Relaxed structures: TaNbCN

The amount of O in strained TaNbCN was varied, by putting it in place of one N atom in cells of 36 and 16 atoms. In each cell the atoms and the lattice normal to the strained plane relaxed.

TaNbCN (P3m1), under -0.5% of biaxial strain in the (0001) plane, relaxed in PBE (Quantum ESPRESSO):
{"group": "P3m1", "cell": {"a": 3.02, "c": 5.512}, "sites": [["C", "1a", 0, 0, 0.4987], ["N", "1a", 0, 0, 0.0017], ["Nb", "1c", "2/3", "1/3", 0.7439], ["Ta", "1b", "1/3", "2/3", 0.2557]]}

O substituting for N in TaNbCN (P3m1), under -0.5% of biaxial strain in the (0001) plane, 11.1% O, relaxed in PBE (Quantum ESPRESSO):
{"group": "R3m", "cell": {"a": 9.059, "c": 16.601}, "sites": [["C", "3a", 0, 0, 0.166], ["C", "3a", 0, 0, 0.4996], ["C", "3a", 0, 0, 0.8329], ["C", "18c", 0, 0.3333, 0.1662], ["N", "3a", 0, 0, 0.334], ["N", "3a", 0, 0, 0.667], ["N", "18c", 0, 0.3306, 0.0005], ["Nb", "9b", 0.108, 0.554, 0.5792], ["Nb", "9b", 0.1109, 0.5554, 0.9154], ["Nb", "9b", 0.1109, 0.5554, 0.2482], ["O", "3a", 0, 0, 0.0009], ["Ta", "9b", 0.2206, 0.4411, 0.7541], ["Ta", "9b", 0.2221, 0.1111, 0.4184], ["Ta", "9b", 0.2222, 0.4443, 0.4178]]}

O substituting for N in TaNbCN (P3m1), under -0.5% of biaxial strain in the (0001) plane, 25% O, relaxed in PBE (Quantum ESPRESSO):
{"group": "P3m1", "cell": {"a": 6.039, "c": 5.556}, "sites": [["C", "1a", 0, 0, 0.4978], ["C", "3d", 0.0001, 0.5001, 0.4988], ["N", "3d", 0, 0.5, 0.0015], ["Nb", "1c", "2/3", "1/3", 0.7478], ["Nb", "3d", 0.1686, 0.3372, 0.7394], ["O", "1a", 0, 0, 0.0019], ["Ta", "1b", "1/3", "2/3", 0.2522], ["Ta", "3d", 0.3378, 0.1689, 0.2604]]}
